Relaxed structures: Sr2Ca2Bi2S

A uniaxial stress strained Sr2Ca2Bi2S along [001]. Positive strain is tensile. Indices refer to the conventional cell of the ordered crystal (I4/mmm). The atoms and the rest of the lattice relaxed, so that the only stress is the imposed one.

Sr2Ca2Bi2S (I4/mmm), relaxed in HSE06 (our DFT code):
{"group": "I4/mmm", "cell": {"a": 5.229, "c": 17.417}, "sites": [["Bi", "4e", 0, 0, 0.3683], ["Ca", "4c", 0, 0.5, 0], ["S", "2a", 0, 0, 0], ["Sr", "4e", 0, 0, 0.1738]]}

Sr2Ca2Bi2S (I4/mmm), relaxed in AM05 (VASP):
{"group": "I4/mmm", "cell": {"a": 5.192, "c": 17.314}, "sites": [["Bi", "4e", 0, 0, 0.3687], ["Ca", "4c", 0, 0.5, 0], ["S", "2a", 0, 0, 0], ["Sr", "4e", 0, 0, 0.1733]]}

Sr2Ca2Bi2S (I4/mmm), -1.5% uniaxial strain along [001], relaxed in HSE06 (our DFT code):
{"group": "I4/mmm", "cell": {"a": 5.24, "c": 17.156}, "sites": [["Bi", "4e", 0, 0, 0.3688], ["Ca", "4c", 0, 0.5, 0], ["S", "2a", 0, 0, 0], ["Sr", "4e", 0, 0, 0.1742]]}

Sr2Ca2Bi2S (I4/mmm), -1.5% uniaxial strain along [001], relaxed in PBEsol (our DFT code):
{"group": "I4/mmm", "cell": {"a": 5.182, "c": 16.962}, "sites": [["Bi", "4e", 0, 0, 0.3692], ["Ca", "4c", 0, 0.5, 0], ["S", "2a", 0, 0, 0], ["Sr", "4e", 0, 0, 0.1739]]}

Sr2Ca2Bi2S (I4/mmm), -1.5% uniaxial strain along [001], relaxed in r2SCAN (our DFT code):
{"group": "I4/mmm", "cell": {"a": 5.237, "c": 17.167}, "sites": [["Bi", "4e", 0, 0, 0.3688], ["Ca", "4c", 0, 0.5, 0], ["S", "2a", 0, 0, 0], ["Sr", "4e", 0, 0, 0.1741]]}

Sr2Ca2Bi2S (I4/mmm), -1.5% uniaxial strain along [001], relaxed in AM05 (VASP):
{"group": "I4/mmm", "cell": {"a": 5.203, "c": 17.054}, "sites": [["Bi", "4e", 0, 0, 0.3691], ["Ca", "4c", 0, 0.5, 0], ["S", "2a", 0, 0, 0], ["Sr", "4e", 0, 0, 0.1738]]}

Sr2Ca2Bi2S (I4/mmm), -3% uniaxial strain along [001], relaxed in HSE06 (our DFT code):
{"group": "I4/mmm", "cell": {"a": 5.252, "c": 16.895}, "sites": [["Bi", "4e", 0, 0, 0.3694], ["Ca", "4c", 0, 0.5, 0], ["S", "2a", 0, 0, 0], ["Sr", "4e", 0, 0, 0.1746]]}

Sr2Ca2Bi2S (I4/mmm), -3% uniaxial strain along [001], relaxed in PBEsol (our DFT code):
{"group": "I4/mmm", "cell": {"a": 5.194, "c": 16.704}, "sites": [["Bi", "4e", 0, 0, 0.3698], ["Ca", "4c", 0, 0.5, 0], ["S", "2a", 0, 0, 0], ["Sr", "4e", 0, 0, 0.1744]]}

Sr2Ca2Bi2S (I4/mmm), -3% uniaxial strain along [001], relaxed in r2SCAN (our DFT code):
{"group": "I4/mmm", "cell": {"a": 5.249, "c": 16.905}, "sites": [["Bi", "4e", 0, 0, 0.3693], ["Ca", "4c", 0, 0.5, 0], ["S", "2a", 0, 0, 0], ["Sr", "4e", 0, 0, 0.1746]]}

Sr2Ca2Bi2S (I4/mmm), -3% uniaxial strain along [001], relaxed in AM05 (VASP):
{"group": "I4/mmm", "cell": {"a": 5.215, "c": 16.794}, "sites": [["Bi", "4e", 0, 0, 0.3697], ["Ca", "4c", 0, 0.5, 0], ["S", "2a", 0, 0, 0], ["Sr", "4e", 0, 0, 0.1743]]}

Sr2Ca2Bi2S (I4/mmm), -4.5% uniaxial strain along [001], relaxed in HSE06 (our DFT code):
{"group": "I4/mmm", "cell": {"a": 5.265, "c": 16.633}, "sites": [["Bi", "4e", 0, 0, 0.3701], ["Ca", "4c", 0, 0.5, 0], ["S", "2a", 0, 0, 0], ["Sr", "4e", 0, 0, 0.175]]}

Sr2Ca2Bi2S (I4/mmm), -4.5% uniaxial strain along [001], relaxed in PBEsol (our DFT code):
{"group": "I4/mmm", "cell": {"a": 5.207, "c": 16.446}, "sites": [["Bi", "4e", 0, 0, 0.3706], ["Ca", "4c", 0, 0.5, 0], ["S", "2a", 0, 0, 0], ["Sr", "4e", 0, 0, 0.1749]]}

Sr2Ca2Bi2S (I4/mmm), -4.5% uniaxial strain along [001], relaxed in r2SCAN (our DFT code):
{"group": "I4/mmm", "cell": {"a": 5.262, "c": 16.644}, "sites": [["Bi", "4e", 0, 0, 0.37], ["Ca", "4c", 0, 0.5, 0], ["S", "2a", 0, 0, 0], ["Sr", "4e", 0, 0, 0.175]]}

Sr2Ca2Bi2S (I4/mmm), -4.5% uniaxial strain along [001], relaxed in AM05 (VASP):
{"group": "I4/mmm", "cell": {"a": 5.228, "c": 16.534}, "sites": [["Bi", "4e", 0, 0, 0.3705], ["Ca", "4c", 0, 0.5, 0], ["S", "2a", 0, 0, 0], ["Sr", "4e", 0, 0, 0.1748]]}

Sr2Ca2Bi2S (I4/mmm), -4.5% uniaxial strain along [001], other dimensions held, relaxed in HSE06 (our DFT code):
{"group": "I4/mmm", "cell": {"a": 5.229, "c": 16.633}, "sites": [["Bi", "4e", 0, 0, 0.3698], ["Ca", "4c", 0, 0.5, 0], ["S", "2a", 0, 0, 0], ["Sr", "4e", 0, 0, 0.175]]}

Sr2Ca2Bi2S (I4/mmm), -4.5% uniaxial strain along [001], other dimensions held, relaxed in PBEsol (our DFT code):
{"group": "I4/mmm", "cell": {"a": 5.171, "c": 16.446}, "sites": [["Bi", "4e", 0, 0, 0.3703], ["Ca", "4c", 0, 0.5, 0], ["S", "2a", 0, 0, 0], ["Sr", "4e", 0, 0, 0.1748]]}

Sr2Ca2Bi2S (I4/mmm), -4.5% uniaxial strain along [001], other dimensions held, relaxed in r2SCAN (our DFT code):
{"group": "I4/mmm", "cell": {"a": 5.226, "c": 16.644}, "sites": [["Bi", "4e", 0, 0, 0.3698], ["Ca", "4c", 0, 0.5, 0], ["S", "2a", 0, 0, 0], ["Sr", "4e", 0, 0, 0.1749]]}

Sr2Ca2Bi2S (I4/mmm), -4.5% uniaxial strain along [001], other dimensions held, relaxed in AM05 (VASP):
{"group": "I4/mmm", "cell": {"a": 5.192, "c": 16.534}, "sites": [["Bi", "4e", 0, 0, 0.3702], ["Ca", "4c", 0, 0.5, 0], ["S", "2a", 0, 0, 0], ["Sr", "4e", 0, 0, 0.1747]]}
